Relaxed structures: Ga5AlN2P4

In Ga5AlN2P4, one N atom in 6 (site 1 of 2) was replaced by C, O or S. All runs used one cell of 36 atoms, in which the atoms and the lattice relaxed.

Ga5AlN2P4 (Cm), relaxed in SG4 (VASP):
{"group": "Cm", "cell": {"a": 13.526, "b": 3.61, "c": 8.544, "beta": 105.79}, "sites": [["Al", "2a", 0.4451, 0.5, 0.3776], ["Ga", "2a", 0.071, 0.5, 0.0859], ["Ga", "2a", 0.1305, 0.5, 0.7383], ["Ga", "2a", 0.2209, 0, 0.4882], ["Ga", "2a", 0.2574, 0, 0.0462], ["Ga", "2a", 0.374, 0.5, 0.7573], ["N", "2a", 0.1823, 0.5, 0.9778], ["N", "2a", 0.2342, 0.5, 0.6107], ["P", "2a", 0.0211, 0, 0.6571], ["P", "2a", 0.079, 0, 0.2582], ["P", "2a", 0.3361, 0, 0.326], ["P", "2a", 0.3964, 0, 0.9286]]}

Ga5AlN2P4 (Cm), relaxed in r2SCAN+rVV10 (our DFT code):
{"group": "Cm", "cell": {"a": 13.548, "b": 3.619, "c": 8.566, "beta": 105.8}, "sites": [["Al", "2a", 0.4452, 0.5, 0.3794], ["Ga", "2a", 0.0707, 0.5, 0.0869], ["Ga", "2a", 0.1304, 0.5, 0.7382], ["Ga", "2a", 0.2214, 0, 0.4863], ["Ga", "2a", 0.2577, 0, 0.0457], ["Ga", "2a", 0.3739, 0.5, 0.7577], ["N", "2a", 0.1818, 0.5, 0.978], ["N", "2a", 0.2344, 0.5, 0.6104], ["P", "2a", 0.0212, 0, 0.6578], ["P", "2a", 0.0782, 0, 0.2588], ["P", "2a", 0.337, 0, 0.3253], ["P", "2a", 0.3961, 0, 0.9276]]}

Ga5AlN2P4 (Cm), relaxed in HSE06 (our DFT code):
{"group": "Cm", "cell": {"a": 13.582, "b": 3.628, "c": 8.596, "beta": 105.69}, "sites": [["Al", "2a", 0.4452, 0.5, 0.3791], ["Ga", "2a", 0.0709, 0.5, 0.087], ["Ga", "2a", 0.1304, 0.5, 0.7383], ["Ga", "2a", 0.2214, 0, 0.487], ["Ga", "2a", 0.2574, 0, 0.0457], ["Ga", "2a", 0.3737, 0.5, 0.7575], ["N", "2a", 0.1816, 0.5, 0.9777], ["N", "2a", 0.2345, 0.5, 0.6108], ["P", "2a", 0.021, 0, 0.6568], ["P", "2a", 0.0785, 0, 0.2593], ["P", "2a", 0.3371, 0, 0.3253], ["P", "2a", 0.3963, 0, 0.9277]]}

C substituting for N (site 1 of 2) in Ga5AlN2P4 (Cm), 1 in 6, relaxed in r2SCAN (our DFT code):
36
Lattice="2.3659 0 -8.3326 -6.8165 5.3802 -0.0223 6.8165 5.3802 0.0223" pbc="T T T"
Ga -1.037 5.38 -7.964
Ga 5.785 3.597 -7.938
Ga 5.785 7.163 -7.938
Ga 3.131 1.798 -7.615
Ga 3.119 5.38 -7.589
Ga 3.131 8.963 -7.615
P 2.83 3.572 -6.162
P -3.993 5.38 -6.185
P 2.83 7.188 -6.162
P -0.635 1.808 -5.65
P -0.635 8.952 -5.65
P -0.635 5.38 -5.641
Al 0.736 3.587 -5.177
Al 7.531 5.38 -5.163
Al 0.736 7.173 -5.177
Ga 4.243 3.626 -4.261
Ga -2.58 5.38 -4.288
Ga 4.243 7.135 -4.261
N -2.705 3.598 -3.251
N -2.705 7.163 -3.251
C 4.109 5.38 -3.224
P 1.047 3.594 -2.86
P -5.731 5.38 -2.892
P 1.047 7.166 -2.86
Ga 2.409 1.802 -2.177
Ga 2.428 5.38 -2.152
Ga 2.409 8.959 -2.177
Ga -1.16 3.572 -2.037
Ga 5.676 5.38 -2.028
Ga -1.16 7.188 -2.037
P -1.224 1.784 -0.581
P -1.237 5.38 -0.594
P -1.224 8.976 -0.581
N -4.289 3.585 -0.214
N 2.505 5.38 -0.158
N -4.289 7.176 -0.214

C substituting for N (site 1 of 2) in Ga5AlN2P4 (Cm), 1 in 6, relaxed in PBEsol (our DFT code):
36
Lattice="2.3616 0 -8.3276 -6.8126 5.3452 -0.0247 6.8126 5.3452 0.0247" pbc="T T T"
Ga -1.042 5.345 -7.962
Ga 5.776 3.573 -7.931
Ga 5.776 7.118 -7.931
Ga 3.134 1.787 -7.621
Ga 3.12 5.345 -7.59
Ga 3.134 8.903 -7.621
P 2.843 3.547 -6.151
P -3.98 5.345 -6.181
P 2.843 7.144 -6.151
P -0.657 1.798 -5.647
P -0.655 5.345 -5.641
P -0.657 8.892 -5.647
Al 0.74 3.563 -5.188
Al 7.528 5.345 -5.172
Al 0.74 7.127 -5.188
Ga -2.588 5.345 -4.274
Ga 4.231 3.6 -4.24
Ga 4.231 7.091 -4.24
N -2.706 3.573 -3.246
C 4.106 5.345 -3.214
N -2.706 7.117 -3.246
P 1.039 3.575 -2.867
P -5.735 5.345 -2.903
P 1.039 7.115 -2.867
Ga 2.405 1.791 -2.178
Ga 2.405 8.899 -2.178
Ga 2.428 5.345 -2.148
Ga -1.16 3.547 -2.035
Ga 5.671 5.345 -2.025
Ga -1.16 7.143 -2.035
P -1.219 1.771 -0.566
P -1.232 5.345 -0.58
P -1.219 8.92 -0.566
N -4.28 3.561 -0.223
N 2.508 5.345 -0.16
N -4.28 7.13 -0.223

C substituting for N (site 1 of 2) in Ga5AlN2P4 (Cm), 1 in 6, relaxed in SG4 (VASP):
36
Lattice="2.3569 0 -8.3035 -6.7969 5.3305 -0.0241 6.7969 5.3305 0.0241" pbc="T T T"
Ga 5.76 3.563 -7.906
Ga -1.041 5.33 -7.938
Ga 5.76 7.098 -7.906
Ga 3.131 1.782 -7.605
Ga 3.115 5.331 -7.57
Ga 3.131 8.879 -7.605
P -3.968 5.331 -6.166
P 2.841 3.535 -6.136
P 2.841 7.126 -6.136
P -0.659 1.794 -5.627
P -0.656 5.331 -5.622
P -0.659 8.867 -5.627
Al 0.742 3.554 -5.176
Al 7.513 5.331 -5.162
Al 0.742 7.107 -5.176
Ga -2.585 5.331 -4.257
Ga 4.217 3.589 -4.222
Ga 4.217 7.072 -4.222
N -2.701 3.562 -3.238
C 4.094 5.331 -3.205
N -2.701 7.099 -3.238
P 1.038 3.567 -2.859
P -5.72 5.331 -2.895
P 1.038 7.094 -2.859
Ga 2.401 1.787 -2.172
Ga 2.401 8.874 -2.172
Ga 2.425 5.331 -2.138
Ga -1.157 3.536 -2.032
Ga 5.659 5.331 -2.024
Ga -1.157 7.125 -2.032
P -1.217 1.765 -0.561
P -1.23 5.331 -0.576
P -1.217 8.896 -0.561
N -4.267 3.551 -0.223
N 2.504 5.331 -0.158
N -4.267 7.11 -0.223

C substituting for N (site 1 of 2) in Ga5AlN2P4 (Cm), 1 in 6, relaxed in r2SCAN+rVV10 (our DFT code):
36
Lattice="2.3629 0 -8.3141 -6.8057 5.3584 -0.0217 6.8057 5.3584 0.0217" pbc="T T T"
Ga 5.775 3.582 -7.921
Ga -1.036 5.358 -7.947
Ga 5.775 7.135 -7.921
Ga 3.129 1.791 -7.603
Ga 3.116 5.358 -7.575
Ga 3.129 8.926 -7.603
P -3.984 5.358 -6.17
P 2.829 3.557 -6.146
P 2.829 7.16 -6.146
P -0.639 1.801 -5.638
P -0.639 5.358 -5.629
P -0.639 8.915 -5.638
Al 0.737 3.573 -5.168
Al 7.521 5.358 -5.155
Al 0.737 7.144 -5.168
Ga -2.577 5.358 -4.275
Ga 4.235 3.609 -4.248
Ga 4.235 7.108 -4.248
N -2.701 3.583 -3.244
C 4.103 5.358 -3.216
N -2.701 7.134 -3.244
P 1.044 3.581 -2.854
P -5.723 5.358 -2.885
P 1.044 7.136 -2.854
Ga 2.407 1.795 -2.173
Ga 2.407 8.922 -2.173
Ga 2.425 5.358 -2.146
Ga -1.158 3.557 -2.033
Ga 5.667 5.358 -2.025
Ga -1.158 7.16 -2.033
P -1.222 1.777 -0.574
P -1.235 5.358 -0.588
P -1.222 8.94 -0.574
N -4.279 3.57 -0.215
N 2.503 5.358 -0.158
N -4.279 7.147 -0.215

C substituting for N (site 1 of 2) in Ga5AlN2P4 (Cm), 1 in 6, relaxed in HSE06 (our DFT code):
36
Lattice="2.3549 0 -8.3418 -6.8281 5.3723 -0.0346 6.8281 5.3723 0.0346" pbc="T T T"
Ga -1.056 5.372 -7.977
Ga 5.778 3.591 -7.937
Ga 5.778 7.153 -7.937
Ga 3.128 1.795 -7.62
Ga 3.116 5.372 -7.592
Ga 3.128 8.949 -7.62
P 2.829 3.566 -6.163
P -4.005 5.372 -6.198
P 2.829 7.179 -6.163
P -0.648 1.805 -5.66
P -0.648 5.372 -5.651
P -0.648 8.94 -5.66
Al 0.728 3.581 -5.196
Al 7.536 5.372 -5.167
Al 0.728 7.163 -5.196
Ga 4.235 3.621 -4.257
Ga -2.598 5.372 -4.294
Ga 4.235 7.123 -4.257
N -2.718 3.594 -3.257
N -2.718 7.151 -3.257
C 4.11 5.372 -3.218
P 1.036 3.589 -2.874
P -5.752 5.372 -2.917
P 1.036 7.155 -2.874
Ga 2.415 1.799 -2.17
Ga 2.415 8.946 -2.17
Ga 2.434 5.372 -2.142
Ga -1.172 3.566 -2.05
Ga 5.674 5.372 -2.027
Ga -1.172 7.178 -2.05
P -1.22 1.782 -0.576
P -1.235 5.372 -0.591
P -1.22 8.963 -0.576
N -4.293 3.579 -0.225
N 2.511 5.372 -0.154
N -4.293 7.165 -0.225

O substituting for N (site 1 of 2) in Ga5AlN2P4 (Cm), 1 in 6, relaxed in r2SCAN (our DFT code):
36
Lattice="2.3633 0.0499 -8.2527 -6.75 5.5357 -0.0385 6.7706 5.5609 -0.0223" pbc="T T T"
Ga 5.741 3.729 -7.872
Ga -1.016 5.612 -7.907
Ga 5.741 7.476 -7.949
Ga 3.06 1.903 -7.571
Ga 3.13 9.323 -7.578
Ga 3.161 5.613 -7.494
P -3.978 5.616 -6.17
P 2.844 7.499 -6.156
P 2.815 3.739 -6.137
P -0.596 1.926 -5.625
P -0.59 5.616 -5.598
P -0.595 9.269 -5.585
Al 0.718 3.76 -5.171
Al 7.444 5.614 -5.153
Al 0.759 7.442 -5.153
Ga -2.555 5.66 -4.277
Ga 4.254 7.829 -4.307
Ga 4.196 3.516 -4.237
N -2.677 3.951 -3.229
N -2.665 7.366 -3.22
O 4.028 5.043 -3.042
P 1.061 3.676 -2.86
P -5.699 5.546 -2.871
P 1.19 7.389 -2.851
Ga 2.346 1.846 -2.153
Ga 2.379 9.306 -2.208
Ga 2.328 5.469 -2.144
Ga -1.142 3.767 -2.006
Ga 5.609 5.5 -2.016
Ga -1.08 7.384 -2.009
P -1.29 1.852 -0.72
P -1.194 5.571 -0.584
P -1.209 9.231 -0.634
N -4.246 3.731 -0.209
N 2.528 5.532 -0.186
N -4.262 7.39 -0.221

O substituting for N (site 1 of 2) in Ga5AlN2P4 (Cm), 1 in 6, relaxed in PBEsol (our DFT code):
36
Lattice="2.3595 0.0392 -8.2261 -6.7432 5.5241 -0.0325 6.7591 5.5435 -0.0152" pbc="T T T"
Ga -1.024 5.588 -7.873
Ga 5.724 7.442 -7.909
Ga 5.725 3.709 -7.846
Ga 3.061 1.884 -7.552
Ga 3.161 5.587 -7.469
Ga 3.127 9.285 -7.544
P 2.815 3.714 -6.12
P -3.965 5.591 -6.147
P 2.847 7.463 -6.124
P -0.618 1.906 -5.589
P -0.607 5.591 -5.568
P -0.61 9.238 -5.559
Al 0.712 3.737 -5.163
Al 7.435 5.587 -5.142
Al 0.751 7.414 -5.144
Ga 4.182 3.502 -4.216
Ga -2.563 5.636 -4.244
Ga 4.228 7.773 -4.249
N -2.677 3.928 -3.203
N -2.666 7.343 -3.197
O 4.024 5.074 -3.061
P 1.063 3.666 -2.85
P -5.689 5.533 -2.859
P 1.179 7.373 -2.839
Ga 2.371 9.278 -2.185
Ga 2.344 1.839 -2.144
Ga 2.323 5.464 -2.138
Ga -1.136 3.761 -1.989
Ga 5.605 5.491 -2.008
Ga -1.08 7.366 -1.997
P -1.283 1.849 -0.703
P -1.192 5.561 -0.563
P -1.212 9.21 -0.618
N -4.234 3.72 -0.2
N 2.531 5.52 -0.183
N -4.251 7.371 -0.212

O substituting for N (site 1 of 2) in Ga5AlN2P4 (Cm), 1 in 6, relaxed in SG4 (VASP):
36
Lattice="2.3545 0.0344 -8.1971 -6.7302 5.5128 -0.0295 6.7438 5.5295 -0.0123" pbc="T T T"
Ga 5.707 7.418 -7.874
Ga 5.71 3.696 -7.817
Ga -1.026 5.573 -7.839
Ga 3.056 1.874 -7.533
Ga 3.122 9.256 -7.514
Ga 3.157 5.57 -7.443
P 2.808 3.698 -6.103
P -3.954 5.575 -6.126
P 2.846 7.438 -6.095
P -0.624 1.893 -5.56
P -0.611 5.573 -5.54
P -0.613 9.213 -5.533
Al 0.708 3.721 -5.147
Al 7.422 5.568 -5.125
Al 0.749 7.393 -5.128
Ga 4.167 3.486 -4.202
Ga -2.565 5.62 -4.222
Ga 4.211 7.744 -4.211
N -2.674 3.92 -3.186
N -2.664 7.324 -3.183
O 4.015 5.068 -3.061
P 1.061 3.658 -2.839
P -5.675 5.521 -2.846
P 1.174 7.359 -2.826
Ga 2.367 9.256 -2.168
Ga 2.341 1.835 -2.135
Ga 2.318 5.456 -2.131
Ga -1.133 3.757 -1.979
Ga 5.594 5.48 -2.005
Ga -1.08 7.35 -1.989
P -1.283 1.845 -0.699
P -1.191 5.552 -0.552
P -1.211 9.191 -0.611
N -4.222 3.711 -0.194
N 2.528 5.508 -0.181
N -4.24 7.356 -0.207

O substituting for N (site 1 of 2) in Ga5AlN2P4 (Cm), 1 in 6, relaxed in r2SCAN+rVV10 (our DFT code):
36
Lattice="2.361 0.0468 -8.2275 -6.7371 5.5199 -0.0346 6.757 5.5442 -0.0222" pbc="T T T"
Ga 5.73 3.716 -7.851
Ga -1.014 5.593 -7.881
Ga 5.729 7.45 -7.923
Ga 3.057 1.893 -7.551
Ga 3.128 9.292 -7.552
Ga 3.159 5.594 -7.471
P 2.81 3.724 -6.12
P -3.968 5.597 -6.149
P 2.842 7.472 -6.131
P -0.598 1.916 -5.603
P -0.593 5.597 -5.577
P -0.596 9.24 -5.566
Al 0.717 3.746 -5.156
Al 7.432 5.595 -5.14
Al 0.758 7.418 -5.137
Ga -2.551 5.641 -4.259
Ga 4.245 7.794 -4.281
Ga 4.187 3.503 -4.226
N -2.672 3.936 -3.214
N -2.66 7.343 -3.207
O 4.02 5.036 -3.041
P -5.687 5.53 -2.857
P 1.06 3.665 -2.848
P 1.186 7.368 -2.839
Ga 2.376 9.278 -2.197
Ga 2.344 1.84 -2.147
Ga 2.326 5.456 -2.139
Ga -1.138 3.758 -1.995
Ga 5.598 5.487 -2.014
Ga -1.078 7.363 -2.001
P -1.287 1.847 -0.713
P -1.192 5.557 -0.575
P -1.207 9.206 -0.627
N -4.234 3.72 -0.203
N 2.527 5.517 -0.185
N -4.251 7.369 -0.216

S substituting for N (site 1 of 2) in Ga5AlN2P4 (Cm), 1 in 6, relaxed in r2SCAN (our DFT code):
36
Lattice="2.385 0 -8.3199 -6.8335 5.5586 -0.0114 6.8335 5.5586 0.0114" pbc="T T T"
Ga 5.757 3.695 -7.974
Ga -1.056 5.559 -7.98
Ga 5.757 7.422 -7.974
Ga 3.14 1.84 -7.61
Ga 3.14 9.277 -7.61
Ga 3.149 5.559 -7.497
P 2.827 3.658 -6.178
P -4.015 5.559 -6.176
P 2.827 7.459 -6.178
P -0.569 1.889 -5.665
P -0.569 9.228 -5.665
P -0.605 5.559 -5.639
Al 0.738 3.728 -5.171
Al 7.529 5.559 -5.157
Al 0.738 7.389 -5.171
Ga 4.31 3.337 -4.419
Ga 4.31 7.78 -4.419
Ga -2.565 5.559 -4.282
S 4.121 5.559 -3.31
N -2.684 3.795 -3.233
N -2.684 7.322 -3.233
P -5.667 5.559 -2.879
P 1.073 3.666 -2.847
P 1.073 7.451 -2.847
Ga 2.41 1.848 -2.164
Ga 2.41 9.269 -2.164
Ga -1.141 3.715 -1.976
Ga 2.109 5.559 -2.019
Ga -1.141 7.402 -1.976
Ga 5.911 5.559 -1.822
P -1.253 1.876 -0.584
P -1.226 5.559 -0.569
P -1.253 9.242 -0.584
N -4.301 3.714 -0.2
N -4.301 7.403 -0.2
N 2.496 5.559 -0.118

S substituting for N (site 1 of 2) in Ga5AlN2P4 (Cm), 1 in 6, relaxed in PBEsol (our DFT code):
36
Lattice="2.3791 0 -8.2994 -6.8163 5.5464 -0.0113 6.8163 5.5464 0.0113" pbc="T T T"
Ga 5.734 3.687 -7.952
Ga -1.058 5.546 -7.959
Ga 5.734 7.405 -7.952
Ga 3.137 1.833 -7.597
Ga 3.137 9.26 -7.597
Ga 3.149 5.546 -7.479
P 2.829 3.648 -6.167
P -3.995 5.546 -6.164
P 2.829 7.445 -6.167
P -0.578 1.885 -5.651
P -0.578 9.208 -5.651
P -0.621 5.546 -5.624
Al 0.736 3.723 -5.171
Al 7.51 5.546 -5.156
Al 0.736 7.369 -5.171
Ga 4.293 3.329 -4.394
Ga 4.293 7.764 -4.394
Ga -2.569 5.546 -4.257
S 4.108 5.546 -3.31
N -2.678 3.792 -3.216
N -2.678 7.301 -3.216
P -5.651 5.546 -2.878
P 1.071 3.655 -2.846
P 1.071 7.438 -2.846
Ga 2.406 1.843 -2.158
Ga 2.406 9.249 -2.158
Ga -1.133 3.709 -1.969
Ga 2.104 5.546 -2.018
Ga -1.133 7.384 -1.969
Ga 5.896 5.546 -1.821
P -1.252 1.872 -0.574
P -1.217 5.546 -0.555
P -1.252 9.221 -0.574
N -4.284 3.706 -0.2
N -4.284 7.387 -0.2
N 2.499 5.546 -0.119

S substituting for N (site 1 of 2) in Ga5AlN2P4 (Cm), 1 in 6, relaxed in SG4 (VASP):
36
Lattice="2.3741 0 -8.2686 -6.7979 5.5355 -0.0101 6.7979 5.5355 0.0101" pbc="T T T"
Ga 5.716 3.681 -7.923
Ga -1.057 5.535 -7.927
Ga 5.716 7.39 -7.923
Ga 3.131 1.828 -7.575
Ga 3.131 9.243 -7.575
Ga 3.147 5.535 -7.45
P 2.826 3.639 -6.147
P -3.981 5.536 -6.142
P 2.826 7.432 -6.147
P -0.577 1.88 -5.628
P -0.624 5.536 -5.599
P -0.577 9.191 -5.628
Al 0.736 3.717 -5.157
Al 0.736 7.354 -5.157
Al 7.493 5.536 -5.142
Ga 4.281 3.317 -4.373
Ga 4.281 7.754 -4.373
Ga -2.566 5.535 -4.233
S 4.092 5.535 -3.308
N -2.671 3.788 -3.201
N -2.671 7.283 -3.201
P -5.634 5.536 -2.867
P 1.07 3.646 -2.836
P 1.07 7.425 -2.836
Ga 2.402 1.839 -2.149
Ga 2.402 9.232 -2.149
Ga -1.128 3.703 -1.959
Ga 2.098 5.536 -2.013
Ga -1.128 7.368 -1.959
Ga 5.876 5.535 -1.821
P -1.253 1.867 -0.571
P -1.253 9.204 -0.571
P -1.212 5.535 -0.544
N -4.269 3.7 -0.197
N -4.269 7.371 -0.197
N 2.497 5.535 -0.119

S substituting for N (site 1 of 2) in Ga5AlN2P4 (Cm), 1 in 6, relaxed in r2SCAN+rVV10 (our DFT code):
36
Lattice="2.3826 0 -8.2935 -6.818 5.5438 -0.0089 6.818 5.5438 0.0089" pbc="T T T"
Ga 5.746 3.686 -7.951
Ga -1.051 5.544 -7.953
Ga 5.746 7.402 -7.951
Ga 3.138 1.834 -7.59
Ga 3.138 9.253 -7.59
Ga 3.148 5.544 -7.473
P 2.824 3.647 -6.16
P -4.002 5.544 -6.156
P 2.824 7.44 -6.16
P -0.569 1.883 -5.647
P -0.606 5.544 -5.619
P -0.569 9.204 -5.647
Al 0.738 3.719 -5.158
Al 0.738 7.369 -5.158
Al 7.514 5.544 -5.146
Ga 4.301 3.327 -4.402
Ga 4.301 7.76 -4.402
Ga -2.56 5.544 -4.263
S 4.109 5.544 -3.306
N -2.678 3.788 -3.219
N -2.678 7.3 -3.219
P -5.654 5.544 -2.867
P 1.071 3.655 -2.837
P 1.071 7.433 -2.837
Ga 2.408 1.842 -2.157
Ga 2.408 9.245 -2.157
Ga -1.137 3.706 -1.968
Ga 2.106 5.544 -2.015
Ga -1.137 7.381 -1.968
Ga 5.897 5.544 -1.821
P -1.253 1.87 -0.579
P -1.222 5.544 -0.561
P -1.253 9.217 -0.579
N -4.288 3.705 -0.196
N -4.288 7.383 -0.196
N 2.496 5.544 -0.118

S substituting for N (site 1 of 2) in Ga5AlN2P4 (Cm), 1 in 6, relaxed in HSE06 (our DFT code):
36
Lattice="2.3849 0 -8.3307 -6.8408 5.5565 -0.0137 6.8408 5.5565 0.0137" pbc="T T T"
Ga 5.754 3.694 -7.986
Ga -1.065 5.556 -7.994
Ga 5.754 7.419 -7.986
Ga 3.145 1.838 -7.622
Ga 3.145 9.275 -7.622
Ga 3.153 5.556 -7.507
P 2.829 3.655 -6.182
P -4.018 5.556 -6.181
P 2.829 7.458 -6.182
P -0.57 1.889 -5.676
P -0.57 9.224 -5.676
P -0.61 5.556 -5.648
Al 0.737 3.728 -5.18
Al 7.537 5.556 -5.164
Al 0.737 7.385 -5.18
Ga 4.313 3.331 -4.423
Ga 4.313 7.782 -4.423
Ga -2.572 5.556 -4.281
S 4.123 5.556 -3.311
N -2.686 3.793 -3.236
N -2.686 7.32 -3.236
P 1.071 3.664 -2.859
P -5.675 5.556 -2.894
P 1.071 7.449 -2.859
Ga 2.416 1.847 -2.164
Ga 2.416 9.266 -2.164
Ga -1.144 3.714 -1.979
Ga 2.108 5.556 -2.018
Ga -1.144 7.399 -1.979
Ga 5.917 5.556 -1.823
P -1.255 1.875 -0.577
P -1.225 5.556 -0.563
P -1.255 9.238 -0.577
N -4.306 3.713 -0.203
N -4.306 7.4 -0.203
N 2.497 5.556 -0.119
